Computed properties of Sc2Al2AsS3 (Imm2)

Sc2Al2AsS3 was modelled from Sc4AsS3 (I4/mmm) by replacing 50% of the Sc by Al in an ordered pattern.

How was it computed?
The geometry is from r2SCAN (our DFT code, 500 eV cutoff) under symmetry constraints. Values from the hybrid HSE06 (our DFT code) and PBEsol (our DFT code) follow a separate relaxation.

Computing times, on virtual CPUs of a shared AMD EPYC server
Method | k-points | One run
r2SCAN (our DFT code) | 10×10×10 | 2.3 min on 1 CPU
PBEsol (our DFT code) | 10×10×10 | 88 s on 1 CPU
SCAN+rVV10 (VASP) | 10×10×10 | not given
r2SCAN+rVV10 (our DFT code) | 10×10×10 | 85 s on 1 CPU
HSE06 (our DFT code) | 8×8×8 | 69 s on 8 CPUs
HSE12 (our DFT code) | 8×8×8 | 73 s on 8 CPUs
One run is the wall time to compute the 8-atom cell from scratch, at fixed geometry with those k-points, plus any analysis of its bands, orbitals and charges, which differs between methods.

The formation energy's elemental references include the S8 molecule. HSE06 tends to make a metal's bands too wide and its moments too large, so a GGA is often nearer to measurement. The density of states is a broadened average over interpolated bands, and can be 20% or more from the value at the Fermi level itself.

Where are the atoms?
{"space_group": "Imm2 (No. 44)", "abc_angstrom": [5.181, 5.323, 10.611], "angles": [90, 90, 90], "sites": [["S", "2a", 0, 0, 0.4952], ["S", "2b", 0.5, 0, 0.2514], ["S", "2b", 0, 0.5, 0.2568], ["Al", "2b", 0, 0.5, 0.4961], ["Sc", "2b", 0, 0.5, 0.0041], ["Al", "2a", 0, 0, 0.2451], ["Sc", "2a", 0, 0, 0.7461], ["As", "2a", 0, 0, 0.0052]]}

What is known of its stability?
At 0 K, r2SCAN finds it unstable, with imaginary vibration at the zone centre (down to 92i cm⁻¹), though PBEsol finds no imaginary vibration at the zone centre. Its r2SCAN energy of mixing from Sc4AsS3 and Al4AsS3 in the I4/mmm structure is +96 meV/atom.

What does the calculation predict?
Property | r2SCAN | HSE06 | PBEsol
Formation energy (eV/atom) | −1.199 | −1.146 | −1.132
Volume per atom (Å³) | 18.29 | 18.35 | 17.65
Bulk modulus (GPa) | n/a | n/a | 76
Density of states within 0.4 eV of E_F (states/eV per atom) | 0.51 | 0.43 | 0.51
Shear modulus (GPa) | n/a | n/a | 33
Debye temperature from elasticity (K) | n/a | n/a | 382

It has no band gap in r2SCAN. It has none in HSE06 or HSE12 either.